Relaxed structures from a DFT study of La on Si's site in Si2ON2 (Cmc21)

They can include metastable forms and reference structures, such as a clean host or a free molecule. Learned potentials proposed many of the starting structures, and made any amorphous part.

A periodic cell (LaN32O16Si31, charge -3), relaxed in HSE06:
80
Lattice="8.8846 -5.5009 0 -8.8846 -5.5009 0 0 -5.5009 -9.712" pbc="T T T"
Si 1.559 -10.181 -9.709
La 1.024 -15.075 -9.557
O -4.528 -12.529 -9.609
O -0.034 -9.939 -9.463
N -1.996 -11.75 -8.986
N 2.007 -11.678 -8.968
N 7.029 -11.711 -9.04
N -2.536 -8.953 -8.988
N 6.1 -8.994 -8.97
N 2.481 -8.941 -8.98
N 1.845 -6.247 -8.932
N -5.783 -8.711 -8.845
O -0.314 -4.705 -7.943
Si -1.266 -6.028 -7.42
Si -1.557 -11.878 -7.325
Si 1.612 -11.837 -7.293
Si 5.914 -9.128 -7.284
Si -2.735 -9.007 -7.267
Si 2.809 -9.038 -7.293
Si 1.569 -6.282 -7.298
O 0.031 -12.242 -7.163
Si -5.761 -9.017 -7.228
O 4.344 -9.389 -6.954
O -4.251 -9.387 -6.764
O 0.087 -6.766 -6.774
N -2.499 -13.101 -6.563
N -1.818 -10.335 -6.592
N 1.874 -10.295 -6.552
N -2.35 -7.507 -6.597
N 2.551 -13.034 -6.507
N -6.764 -10.287 -6.54
N 2.538 -7.527 -6.541
N 6.666 -10.401 -6.434
Si -2.823 -7.417 -4.97
Si -1.544 -10.183 -4.898
Si 1.582 -10.15 -4.856
Si 6.042 -7.454 -4.892
Si -5.998 -7.403 -4.852
Si 2.903 -7.397 -4.892
Si -1.614 -4.725 -4.884
Si 1.585 -4.665 -4.921
O -0.014 -4.417 -4.743
O 0.012 -9.833 -4.58
O -4.411 -7.125 -4.636
O 4.48 -7.1 -4.615
N -1.911 -11.713 -4.186
N 1.934 -11.684 -4.159
N -2.502 -8.947 -4.175
N 2.531 -8.895 -4.151
N -6.483 -8.891 -4.112
N 6.431 -8.945 -4.107
N -1.942 -6.218 -4.082
N 1.989 -6.155 -4.099
Si -2.972 -9.112 -2.524
Si 2.898 -9.087 -2.468
Si -7.345 -6.263 -2.469
Si 7.248 -6.331 -2.484
Si -1.58 -6.407 -2.43
Si 1.59 -6.347 -2.433
Si -2.825 -3.617 -2.449
Si 2.748 -3.53 -2.445
O -0.048 -12.03 -2.26
O -4.561 -9.273 -2.291
O 4.482 -9.375 -2.243
O 0.013 -6.711 -2.196
N 1.962 -10.295 -1.871
N -2.313 -10.462 -1.779
N 6.511 -7.668 -1.702
N -6.535 -7.564 -1.679
N -2.51 -7.647 -1.692
N -1.956 -4.894 -1.68
N 1.897 -4.822 -1.68
N 2.511 -7.579 -1.642
O 4.611 -6.75 -0.054
Si 7.232 -4.607 -0.116
Si -2.981 -7.483 -0.026
Si 3.111 -7.309 0
Si -1.623 -4.723 -0.004
Si -2.777 -1.896 -0.045
Si 2.757 -1.866 -0.007

A periodic cell (LaN32O16Si31, net moment 1 μB), relaxed in HSE06:
80
Lattice="8.8846 -5.5009 0 -8.8846 -5.5009 0 0 -5.5009 -9.712" pbc="T T T"
Si -1.541 -10.194 -9.68
O -4.622 -12.42 -9.573
Si 6.861 -10.117 -9.604
O 0.039 -9.955 -9.428
O -0.862 -14.676 -8.966
N 2.017 -11.75 -8.982
N 2.569 -9.017 -8.998
N 1.69 -6.355 -8.992
N -2.029 -11.684 -8.93
N 6.905 -11.652 -8.897
N -6.066 -8.881 -8.931
N -2.449 -8.926 -8.923
N 5.864 -8.883 -8.909
Si 1.611 -11.906 -7.315
Si -1.54 -11.841 -7.28
Si -5.891 -9.123 -7.304
Si 2.81 -9.106 -7.298
Si 1.535 -6.357 -7.338
Si -2.812 -9.09 -7.238
Si -1.594 -6.29 -7.223
O 0.022 -12.234 -7.13
Si 5.883 -9.034 -7.148
O -4.344 -9.476 -6.903
O -0.041 -6.569 -6.921
O 4.352 -9.401 -6.846
N 2.553 -13.124 -6.552
N -6.883 -10.36 -6.587
N 1.901 -10.37 -6.576
N 2.456 -7.596 -6.562
N -2.492 -13.036 -6.492
N -1.831 -10.313 -6.508
N 6.851 -10.292 -6.494
N -2.496 -7.561 -6.501
Si 1.626 -10.224 -4.887
Si -6.004 -7.514 -4.896
Si 2.915 -7.459 -4.918
Si 1.609 -4.755 -4.917
Si -1.546 -4.662 -4.853
Si -1.487 -10.136 -4.831
Si -2.872 -7.411 -4.834
Si 6.067 -7.368 -4.81
O 0.039 -4.425 -4.67
O 0.078 -9.809 -4.558
O -4.448 -7.154 -4.57
O 4.482 -7.076 -4.628
N 1.88 -11.806 -4.23
N 2.644 -8.997 -4.202
N -6.366 -9.025 -4.14
N -2.431 -8.904 -4.069
N 6.53 -8.864 -4.084
N 1.958 -6.263 -4.124
N -1.978 -6.149 -4.076
N -1.889 -11.629 -4.043
Si 3.074 -9.126 -2.541
Si -7.172 -6.372 -2.536
Si 1.568 -6.443 -2.456
Si 2.832 -3.675 -2.462
Si -2.914 -9.045 -2.43
Si -1.577 -6.347 -2.415
Si 7.406 -6.237 -2.376
Si -2.666 -3.519 -2.417
O -4.463 -9.433 -2.215
O 4.642 -9.128 -2.204
O -0.019 -6.777 -2.211
O 0.119 -11.748 -2.112
N 2.41 -10.504 -1.938
N -6.509 -7.714 -1.713
N 2.435 -7.725 -1.671
N 1.947 -4.94 -1.696
N -2.02 -10.275 -1.588
N 6.697 -7.579 -1.613
N -2.57 -7.541 -1.644
N -1.871 -4.831 -1.649
La 1.021 -9.819 -0.296
Si 3.02 -7.442 -0.028
Si -3.076 -7.295 -0.012
O 4.568 -6.955 -0.028
Si 1.618 -4.755 -0.012
Si -2.776 -1.937 -0.01
Si 2.711 -1.937 -0.03

A periodic cell (LaN32O16Si31, charge -5), relaxed in HSE06:
80
Lattice="8.8846 -5.5009 0 -8.8846 -5.5009 0 0 -5.5009 -9.712" pbc="T T T"
Si -1.521 -10.163 -9.658
Si 1.661 -10.237 -9.679
Si 2.803 -7.433 -9.702
Si -2.996 -12.86 -9.649
O 4.517 -12.508 -9.613
Si 7.091 -10.098 -9.483
O -4.53 -12.405 -9.45
O 0.07 -9.916 -9.431
N -6.168 -8.933 -8.964
N 1.76 -6.34 -9.012
N -1.96 -11.676 -8.918
N 1.993 -11.749 -8.942
N 2.599 -9.017 -8.929
N -2.432 -8.899 -8.922
N 5.975 -8.913 -8.912
O -0.461 -15.073 -8.801
N 6.85 -11.668 -8.842
Si 1.553 -6.341 -7.368
Si -5.941 -9.123 -7.347
Si 1.623 -11.877 -7.244
Si -1.553 -11.789 -7.224
Si -2.793 -9.091 -7.216
Si 2.802 -9.149 -7.202
Si 5.907 -9.03 -7.197
Si -1.583 -6.285 -7.213
O 0.018 -12.178 -7.059
O -4.367 -9.388 -6.97
O -0.021 -6.528 -6.936
O 4.382 -9.349 -6.814
N -6.827 -10.386 -6.551
N -2.488 -13.045 -6.504
N 2.023 -10.446 -6.464
N -1.938 -10.333 -6.461
N 6.835 -10.299 -6.46
N -6.372 -7.661 -6.517
N -2.441 -7.568 -6.459
N 2.425 -7.601 -6.535
O 0.093 -9.334 -5.431
Si -5.981 -7.484 -4.859
Si 2.852 -7.511 -4.876
Si 1.657 -4.741 -4.896
Si -2.805 -7.435 -4.791
Si 6.042 -7.342 -4.823
Si -1.533 -4.634 -4.84
Si -1.215 -10.053 -4.685
O 4.435 -7.149 -4.651
O 0.069 -4.412 -4.693
Si 1.336 -10.193 -4.647
O -4.39 -7.181 -4.602
N 1.981 -11.801 -4.141
N -1.973 -11.599 -4.112
N -6.294 -9.037 -4.105
N 2.539 -8.991 -4.121
N 6.563 -8.834 -4.083
N 1.967 -6.239 -4.091
N -2.335 -8.862 -3.993
N -1.95 -6.121 -4.041
N -0.012 -10.361 -3.341
Si -1.134 -11.659 -2.582
Si 3.052 -9.261 -2.472
Si -2.751 -9.101 -2.353
Si -7.271 -6.457 -2.412
Si 1.621 -6.401 -2.416
Si -1.562 -6.307 -2.374
Si 2.981 -3.683 -2.427
Si -2.642 -3.418 -2.401
O 4.675 -9.221 -2.278
O 0.093 -1.735 -2.313
O -4.319 -9.544 -2.225
O 0.014 -6.696 -2.173
N -6.235 -7.719 -1.676
N 2.507 -7.635 -1.668
N 6.593 -7.444 -1.653
N 2.01 -4.897 -1.657
N -2.518 -7.53 -1.596
N -1.846 -4.776 -1.632
N -1.826 -10.274 -1.485
La 1.01 -9.837 -0.792
Si 2.961 -7.478 0.001
Si -2.796 -1.889 -0.041

A periodic cell (LaN32O16Si31, charge -4, net moment 1 μB), relaxed in HSE06:
80
Lattice="8.8846 -5.5009 0 -8.8846 -5.5009 0 0 -5.5009 -9.712" pbc="T T T"
O 4.515 -12.541 -9.651
Si -1.517 -10.173 -9.653
Si 1.662 -10.231 -9.695
Si -2.993 -12.856 -9.639
O -4.527 -12.398 -9.461
Si 7.05 -10.113 -9.471
O 0.075 -9.921 -9.439
N 2.005 -11.745 -8.963
N 2.6 -9.002 -8.955
N -6.208 -8.936 -8.98
N 1.765 -6.317 -9.032
N -1.955 -11.681 -8.905
N -2.424 -8.911 -8.914
N 5.97 -8.91 -8.898
O -0.483 -15.103 -8.799
N 6.82 -11.68 -8.836
Si -5.948 -9.13 -7.359
Si 1.547 -6.334 -7.382
Si 1.628 -11.872 -7.264
Si -1.547 -11.797 -7.213
Si -2.795 -9.108 -7.21
Si 2.81 -9.136 -7.226
Si 5.908 -9.034 -7.18
Si -1.594 -6.301 -7.21
O 0.029 -12.18 -7.066
O -4.375 -9.403 -7.001
O -0.025 -6.542 -6.96
O 4.379 -9.346 -6.811
N -6.845 -10.379 -6.558
N 2.433 -7.59 -6.552
N -2.47 -13.056 -6.484
N 2.018 -10.431 -6.49
N 6.832 -10.312 -6.455
N -6.354 -7.654 -6.543
N -2.439 -7.587 -6.451
N -1.95 -10.349 -6.436
O 0.083 -9.347 -5.432
Si -5.96 -7.498 -4.89
Si 2.869 -7.5 -4.895
Si 1.645 -4.741 -4.9
Si -2.793 -7.452 -4.784
Si 6.057 -7.351 -4.807
Si -1.541 -4.647 -4.832
Si 1.343 -10.183 -4.699
Si -1.205 -10.074 -4.676
O 0.061 -4.409 -4.679
O -4.382 -7.194 -4.593
O 4.448 -7.135 -4.637
N 1.976 -11.804 -4.193
N -1.915 -11.627 -4.09
N -6.304 -9.027 -4.116
N 2.553 -8.998 -4.146
N 6.537 -8.856 -4.07
N 1.969 -6.244 -4.102
N -2.319 -8.883 -3.982
N -1.944 -6.138 -4.035
N 0.054 -10.353 -3.298
Si -1.146 -11.631 -2.528
Si 3.034 -9.259 -2.512
Si -7.24 -6.39 -2.504
Si 1.619 -6.399 -2.429
Si -1.559 -6.312 -2.367
Si 2.972 -3.645 -2.437
Si -2.669 -3.445 -2.391
Si -2.759 -9.088 -2.347
O -4.332 -9.505 -2.211
O 4.639 -9.279 -2.237
O 0.02 -6.694 -2.161
O 0.152 -1.552 -2.064
N 2.477 -7.684 -1.683
N -6.237 -7.644 -1.713
N 6.597 -7.465 -1.66
N 2.021 -4.889 -1.672
N -2.506 -7.534 -1.583
N -1.853 -4.786 -1.626
N -1.841 -10.271 -1.476
La 0.963 -9.824 -0.729
Si 2.96 -7.485 -0.012
Si -2.793 -1.914 -0.04
Si 2.809 -1.915 -0.004

A periodic cell (LaN32O16Si31, charge +2, net moment 1 μB), relaxed in HSE06:
80
Lattice="8.8846 -5.5009 0 -8.8846 -5.5009 0 0 -5.5009 -9.712" pbc="T T T"
Si -2.889 -12.924 -9.682
O -4.427 -12.47 -9.683
Si -1.599 -10.199 -9.675
Si -2.842 -7.486 -9.696
O 4.439 -12.597 -9.643
Si 7.073 -10.198 -9.551
Si 1.542 -10.038 -9.627
O -0.027 -9.785 -9.519
O -0.291 -15.259 -9.342
N 1.971 -11.591 -8.951
N -1.908 -11.721 -8.93
N 6.783 -11.717 -8.866
N -6.113 -10.121 -8.868
N -2.543 -8.978 -8.914
N 6.112 -8.944 -8.9
N 2.451 -8.765 -8.914
N -6.633 -11.392 -8.777
Si -1.516 -11.873 -7.256
Si 1.624 -11.9 -7.281
Si -5.969 -9.34 -7.269
Si -2.841 -9.138 -7.221
Si 5.939 -9.075 -7.203
Si 2.83 -9.043 -7.239
O -0.021 -6.694 -7.167
Si -1.604 -6.354 -7.243
Si 1.539 -6.3 -7.223
O 0.053 -12.239 -7.082
O -4.388 -9.511 -6.907
O 4.378 -9.384 -6.904
N -6.329 -7.71 -6.661
N 1.925 -10.352 -6.551
N -2.484 -13.072 -6.494
N -1.831 -10.343 -6.499
N 6.909 -10.335 -6.499
N -2.471 -7.624 -6.481
N 2.448 -7.559 -6.484
N 1.867 -4.851 -6.406
Si 1.649 -10.216 -4.859
Si -6.01 -7.535 -4.944
Si 2.917 -7.42 -4.858
Si -1.496 -10.19 -4.825
Si -2.871 -7.467 -4.834
Si 6.033 -7.4 -4.83
Si -1.604 -4.684 -4.835
Si 1.518 -4.692 -4.786
O -4.453 -7.226 -4.612
O 4.469 -7.035 -4.584
O 0.078 -9.834 -4.465
O -0.042 -4.418 -4.479
N 1.934 -11.796 -4.226
N -1.906 -11.683 -4.062
N -6.425 -8.974 -4.052
N 2.621 -8.956 -4.147
N 6.41 -8.914 -4.085
N -2.003 -6.19 -4.071
N 1.949 -6.206 -4.089
N -2.421 -8.951 -4.047
Si 3.063 -9.15 -2.49
Si -7.228 -6.323 -2.515
Si 1.573 -6.326 -2.483
Si -2.894 -9.091 -2.412
Si -1.615 -6.318 -2.422
Si 7.331 -6.313 -2.393
Si -2.743 -3.557 -2.414
Si 2.872 -3.563 -2.399
O 0.047 -11.81 -2.174
O -4.451 -9.326 -2.159
O 0.005 -6.641 -2.187
O 4.587 -9.249 -2.099
N 2.143 -10.37 -1.899
N 2.437 -7.623 -1.719
N -2.045 -10.345 -1.591
La 0.245 -9.107 -1.604
N -6.519 -7.619 -1.635
N -2.355 -7.646 -1.616
N 6.569 -7.607 -1.61
N -1.928 -4.848 -1.641
N 2.173 -4.977 -1.522
Si 2.999 -6.712 -0.407
Si -6.006 -7.255 -0.015

A periodic cell (LaN32O16Si31, charge +3), relaxed in DD-RSH-CAM:
80
Lattice="8.8846 -5.5009 0 -8.8846 -5.5009 0 0 -5.5009 -9.712" pbc="T T T"
Si -2.864 -12.931 -9.676
O 4.452 -12.586 -9.701
Si -1.605 -10.191 -9.684
Si -2.834 -7.463 -9.711
O -4.426 -12.552 -9.641
Si 7.123 -10.198 -9.574
Si 1.529 -10.072 -9.615
O -0.236 -15.295 -9.461
O -0.029 -9.844 -9.539
N -1.944 -11.696 -8.925
N 6.782 -11.698 -8.872
N 2.007 -11.591 -8.932
N -2.512 -8.949 -8.922
N 6.199 -8.936 -8.898
N 2.425 -8.791 -8.896
N -6.034 -10.298 -8.804
N -6.534 -11.411 -8.697
Si -1.526 -11.853 -7.262
Si 1.618 -11.884 -7.277
Si -1.628 -6.334 -7.251
Si -5.971 -9.306 -7.18
Si -2.827 -9.113 -7.242
Si 2.844 -9.055 -7.227
Si 5.964 -9.058 -7.214
O -0.032 -6.63 -7.203
O 0.049 -12.159 -7.115
Si 1.51 -6.322 -7.118
O -4.395 -9.467 -7.013
O 4.396 -9.312 -6.955
N -6.381 -7.713 -6.62
N -2.452 -13.07 -6.49
N 1.969 -10.362 -6.526
N -1.874 -10.336 -6.497
N 6.885 -10.335 -6.491
N -2.456 -7.618 -6.478
N 2.426 -7.577 -6.458
N 1.896 -4.862 -6.375
Si -6.023 -7.526 -4.906
Si -1.514 -10.196 -4.832
Si 1.643 -10.223 -4.848
Si -2.874 -7.469 -4.834
Si 2.92 -7.432 -4.83
Si 6.041 -7.409 -4.834
Si -1.621 -4.688 -4.833
Si 1.505 -4.696 -4.758
O -4.458 -7.294 -4.647
O 4.471 -7.097 -4.62
O 0.067 -9.884 -4.498
O -0.053 -4.481 -4.515
N 1.966 -11.776 -4.182
N -1.937 -11.673 -4.063
N 2.564 -8.945 -4.109
N 6.436 -8.905 -4.077
N -2.043 -6.181 -4.062
N 1.973 -6.196 -4.07
N -6.466 -8.965 -4.031
N -2.396 -8.937 -4.034
Si 3.049 -9.142 -2.464
Si -7.234 -6.3 -2.483
Si 1.562 -6.327 -2.472
Si -2.911 -9.082 -2.412
Si -1.635 -6.298 -2.422
Si 7.324 -6.307 -2.404
Si 2.862 -3.572 -2.396
Si -2.751 -3.54 -2.415
O 0.04 -11.778 -2.214
O -4.466 -9.277 -2.179
O -0.011 -6.604 -2.223
O 4.577 -9.199 -2.14
N 2.147 -10.36 -1.843
La 0.198 -9.098 -1.748
N 2.411 -7.617 -1.699
N -2.069 -10.342 -1.604
N -6.543 -7.629 -1.625
N -2.359 -7.637 -1.616
N 6.587 -7.601 -1.613
N -1.959 -4.839 -1.639
N 2.187 -4.99 -1.505
Si 3.012 -6.684 -0.421
Si 2.918 -1.874 -0.042

A periodic cell (LaN32O16Si31, charge +2, net moment 1 μB), relaxed in DD-RSH-CAM:
80
Lattice="8.8846 -5.5009 0 -8.8846 -5.5009 0 0 -5.5009 -9.712" pbc="T T T"
O 4.528 -12.735 -9.666
Si 1.613 -10.224 -9.705
Si -2.776 -7.503 -9.678
Si -2.962 -12.909 -9.649
O -4.516 -12.484 -9.621
Si -1.518 -10.236 -9.641
Si 6.983 -10.178 -9.5
O 0.054 -9.982 -9.432
O -0.419 -15.202 -9.178
N 2.494 -14.375 -8.971
N 2.007 -11.738 -8.973
N 2.54 -8.988 -8.958
N 1.872 -6.292 -8.993
N -1.98 -11.723 -8.896
N -2.393 -8.969 -8.896
N 6.022 -8.93 -8.865
N 6.771 -11.708 -8.834
Si 1.583 -11.858 -7.291
Si -5.987 -9.091 -7.294
Si 2.827 -9.078 -7.259
Si 1.527 -6.313 -7.303
Si -1.56 -11.858 -7.233
Si -2.828 -9.107 -7.239
Si 5.9 -9.061 -7.162
Si -1.617 -6.33 -7.214
O 0.016 -12.15 -7.092
O -4.416 -9.389 -7.142
O -0.035 -6.583 -7.068
O 4.355 -9.336 -6.838
N -6.882 -10.343 -6.558
N -2.462 -13.081 -6.454
N 2.498 -13.099 -6.538
N -1.934 -10.352 -6.454
N 1.914 -10.344 -6.539
N 6.838 -10.337 -6.472
N 2.431 -7.57 -6.532
N -2.455 -7.622 -6.45
Si 1.594 -10.205 -4.87
Si -5.998 -7.473 -4.881
Si 2.918 -7.428 -4.909
Si 1.597 -4.707 -4.902
Si -1.538 -10.178 -4.8
Si -2.86 -7.446 -4.804
Si 6.071 -7.423 -4.791
Si -1.553 -4.694 -4.846
O 0.029 -4.486 -4.672
O -4.438 -7.196 -4.597
O 4.484 -7.18 -4.599
O 0.041 -9.86 -4.518
N 1.937 -11.74 -4.147
N -6.413 -8.96 -4.116
N 2.558 -8.951 -4.139
N 2.021 -6.191 -4.125
N -1.928 -11.664 -4.006
N -2.43 -8.93 -4.012
N 6.55 -8.902 -4.045
N -1.973 -6.18 -4.043
Si 3.169 -9.023 -2.552
Si -7.229 -6.372 -2.472
Si 1.64 -6.321 -2.487
Si 2.834 -3.609 -2.459
Si -2.919 -9.069 -2.381
Si -1.555 -6.343 -2.402
Si -2.627 -3.555 -2.388
Si 7.35 -6.259 -2.346
O -4.48 -9.307 -2.189
O 4.675 -9.219 -2.176
O 0.056 -6.739 -2.227
O 0.084 -11.645 -2.13
N 2.313 -10.373 -1.959
N -6.508 -7.658 -1.669
N 2.501 -7.622 -1.714
N 1.971 -4.869 -1.672
N -2.381 -7.623 -1.574
N 6.684 -7.608 -1.579
N -1.846 -4.863 -1.612
N -2.051 -10.305 -1.545
La 0.327 -9.082 -1.307
Si 2.967 -7.409 -0.038
Si 2.851 -1.985 -0.022

A periodic cell (LaN32O16Si31, charge +1, net moment 2 μB), relaxed in DD-RSH-CAM:
80
Lattice="8.8846 -5.5009 0 -8.8846 -5.5009 0 0 -5.5009 -9.712" pbc="T T T"
Si -2.957 -12.932 -9.69
Si -1.508 -10.263 -9.69
O -4.502 -12.494 -9.629
Si 7.001 -10.217 -9.524
O 0.065 -10.01 -9.481
O -0.418 -15.295 -9.116
N 2.442 -14.335 -8.976
N 2.048 -11.731 -9.004
N 2.538 -8.978 -9
N 1.813 -6.371 -9.009
N -1.962 -11.749 -8.936
N 6.767 -11.747 -8.858
N -2.384 -9.003 -8.933
N 6.037 -8.955 -8.911
Si -1.535 -11.88 -7.275
Si 1.614 -11.86 -7.326
Si -5.979 -9.105 -7.329
Si -2.818 -9.135 -7.274
Si 2.842 -9.075 -7.299
Si 1.529 -6.334 -7.323
O -4.407 -9.413 -7.177
Si 5.923 -9.081 -7.206
Si -1.608 -6.357 -7.243
O 0.043 -12.157 -7.144
O -0.032 -6.608 -7.054
O 4.374 -9.337 -6.89
N 2.52 -13.111 -6.576
N -6.873 -10.358 -6.593
N 1.944 -10.348 -6.581
N 2.447 -7.578 -6.561
N -2.424 -13.109 -6.492
N -1.92 -10.379 -6.491
N 6.839 -10.366 -6.5
N -2.443 -7.653 -6.482
Si 1.643 -10.214 -4.895
Si -5.989 -7.486 -4.911
Si 2.951 -7.448 -4.938
Si -1.539 -4.72 -4.877
Si 1.617 -4.73 -4.932
Si -1.5 -10.2 -4.835
Si -2.841 -7.481 -4.835
Si 6.099 -7.434 -4.828
O 4.519 -7.155 -4.669
O 0.044 -4.513 -4.707
O 0.075 -9.88 -4.586
O -4.417 -7.24 -4.638
N 1.986 -11.747 -4.188
N -6.396 -8.982 -4.157
N 2.614 -8.959 -4.199
N 2.041 -6.211 -4.154
N 6.569 -8.92 -4.089
N -1.959 -6.208 -4.078
N -1.892 -11.684 -4.041
N -2.4 -8.958 -4.043
Si 3.128 -9.118 -2.567
Si -7.145 -6.278 -2.485
Si 1.655 -6.347 -2.514
Si 2.857 -3.606 -2.495
Si -2.888 -9.103 -2.409
Si -1.539 -6.373 -2.434
Si 7.408 -6.285 -2.378
Si -2.633 -3.568 -2.432
O 4.675 -9.191 -2.253
O 0.067 -6.757 -2.255
O 0.124 -11.689 -2.175
O -4.454 -9.352 -2.24
N 2.315 -10.359 -1.862
N 2.513 -7.637 -1.751
N -6.458 -7.647 -1.728
N -1.853 -4.885 -1.657
N 1.987 -4.875 -1.716
N -2.017 -10.334 -1.567
N -2.392 -7.638 -1.616
N 6.715 -7.632 -1.615
La 0.445 -9.152 -1.227
Si 2.983 -7.42 -0.092
Si 2.857 -1.967 -0.078
O 4.545 -7.255 -0.01
Si 1.632 -4.728 -0.039
Si -2.763 -2.035 -0.009

A periodic cell (LaN32O16Si31, net moment 1 μB), relaxed in DD-RSH-CAM:
80
Lattice="8.8846 -5.5009 0 -8.8846 -5.5009 0 0 -5.5009 -9.712" pbc="T T T"
Si -2.938 -12.942 -9.666
Si -1.543 -10.247 -9.669
Si -2.836 -7.546 -9.687
O 4.519 -12.612 -9.639
O -4.471 -12.483 -9.579
Si 7.013 -10.279 -9.487
O 0.027 -9.938 -9.491
N 2.48 -14.307 -8.97
N 2.009 -11.654 -8.994
N 2.509 -8.904 -8.98
N 1.826 -6.326 -8.98
O -0.442 -15.434 -8.915
N -1.932 -11.762 -8.917
N -2.467 -9.025 -8.907
N 6.067 -8.973 -8.902
N 6.77 -11.801 -8.826
Si -6.019 -9.036 -7.378
Si 1.615 -11.817 -7.31
Si 2.822 -9.022 -7.281
Si 1.526 -6.271 -7.298
Si -1.539 -11.874 -7.244
Si -2.871 -9.134 -7.232
Si 5.923 -9.088 -7.191
Si -1.601 -6.366 -7.212
O 0.04 -12.131 -7.108
O -4.446 -9.368 -7.07
O -0.026 -6.599 -7.006
O 4.363 -9.303 -6.906
N -6.907 -10.291 -6.573
N 1.927 -10.295 -6.564
N -2.422 -13.119 -6.469
N 2.528 -13.047 -6.546
N -1.96 -10.386 -6.468
N 6.809 -10.38 -6.462
N 2.447 -7.521 -6.542
N -2.43 -7.662 -6.445
Si 1.623 -10.179 -4.872
Si -5.981 -7.439 -4.894
Si 2.922 -7.403 -4.913
Si 1.604 -4.669 -4.911
Si -1.525 -10.21 -4.811
Si -2.837 -7.484 -4.801
Si 6.067 -7.437 -4.807
Si -1.559 -4.712 -4.841
O 4.495 -7.129 -4.657
O 0.02 -4.455 -4.674
O 0.044 -9.9 -4.605
O -4.405 -7.209 -4.602
N 1.997 -11.702 -4.168
N 2.572 -8.906 -4.185
N -6.394 -8.932 -4.126
N 6.49 -8.937 -4.059
N 2.026 -6.154 -4.126
N -1.935 -11.688 -4.017
N -2.406 -8.964 -4.012
N -1.94 -6.213 -4.047
Si 2.997 -9.085 -2.527
Si -7.237 -6.261 -2.478
Si 1.669 -6.285 -2.474
Si 2.885 -3.543 -2.467
Si -2.847 -9.121 -2.369
Si -1.533 -6.36 -2.399
Si 7.378 -6.344 -2.356
Si -2.761 -3.598 -2.405
O 0.069 -12.032 -2.208
O -4.426 -9.341 -2.201
O 4.55 -9.316 -2.228
O 0.076 -6.681 -2.191
N 2.016 -10.257 -1.905
N -6.38 -7.555 -1.719
N 2.532 -7.564 -1.712
N 1.984 -4.795 -1.696
N -2.357 -7.649 -1.581
N 6.561 -7.645 -1.605
N -1.92 -4.886 -1.628
N -1.955 -10.356 -1.532
La 0.525 -8.915 -0.784
Si 2.873 -1.902 -0.059
Si 2.971 -7.412 0
Si 1.608 -4.661 -0.021

A periodic cell (LaN32O16Si31, charge -1), relaxed in DD-RSH-CAM:
80
Lattice="8.8846 -5.5009 0 -8.8846 -5.5009 0 0 -5.5009 -9.712" pbc="T T T"
Si -3.076 -12.871 -9.68
Si -1.564 -10.219 -9.665
Si -2.8 -7.46 -9.707
O -4.609 -12.441 -9.607
Si 6.912 -10.12 -9.481
O 0.023 -10.004 -9.476
N 2.039 -11.718 -8.984
N 2.514 -8.976 -8.992
N 1.729 -6.294 -9.012
N -2.044 -11.702 -8.911
N -2.446 -8.944 -8.901
N 5.874 -8.901 -8.904
N -6.109 -8.841 -8.922
O -0.654 -15.145 -8.768
N 6.753 -11.688 -8.836
Si 1.506 -6.306 -7.374
Si 1.613 -11.88 -7.322
Si -1.549 -11.848 -7.269
Si -5.914 -9.098 -7.313
Si 2.797 -9.06 -7.302
O 0.026 -12.16 -7.155
Si -2.816 -9.087 -7.219
Si 5.865 -9.029 -7.185
Si -1.621 -6.28 -7.216
O -0.059 -6.512 -6.971
O -4.361 -9.402 -6.932
O 4.326 -9.293 -6.836
N 1.924 -10.354 -6.581
N -6.867 -10.346 -6.575
N 2.398 -7.562 -6.567
N -2.452 -13.061 -6.472
N 2.524 -13.111 -6.547
N -1.884 -10.337 -6.478
N 6.758 -10.319 -6.452
N -2.442 -7.594 -6.452
Si 1.629 -10.223 -4.899
Si -6.006 -7.517 -4.902
Si 2.907 -7.443 -4.941
Si 1.599 -4.749 -4.921
Si -1.499 -10.158 -4.81
Si -2.86 -7.441 -4.806
Si 6.072 -7.382 -4.803
Si -1.571 -4.68 -4.848
O 4.483 -7.12 -4.676
O 0.02 -4.493 -4.704
O 0.072 -9.871 -4.598
O -4.442 -7.231 -4.603
N 1.912 -11.794 -4.242
N 2.607 -8.967 -4.218
N -6.403 -9.01 -4.13
N 6.569 -8.858 -4.061
N 1.985 -6.239 -4.118
N -1.918 -11.631 -4.002
N -2.396 -8.914 -4.018
N -2.01 -6.154 -4.042
Si 3.087 -9.11 -2.575
Si 1.575 -6.414 -2.46
Si -7.138 -6.349 -2.547
Si 2.85 -3.652 -2.46
Si -2.88 -9.062 -2.373
Si -1.59 -6.341 -2.39
Si -2.656 -3.497 -2.405
O 4.65 -9.028 -2.277
Si 7.425 -6.222 -2.334
O 0.146 -11.718 -2.158
O -4.447 -9.388 -2.244
O -0.014 -6.693 -2.227
N 2.495 -10.51 -1.99
N -6.505 -7.699 -1.714
N 2.412 -7.716 -1.686
N 1.978 -4.923 -1.691
N -2.522 -7.56 -1.604
N 6.738 -7.582 -1.579
N -1.925 -4.836 -1.626
N -1.987 -10.274 -1.513
La 1.004 -9.711 -0.415
O 4.546 -7.041 -0.114
Si 3.002 -7.434 -0.041
Si 1.612 -4.733 -0.017
Si 2.72 -1.9 -0.031
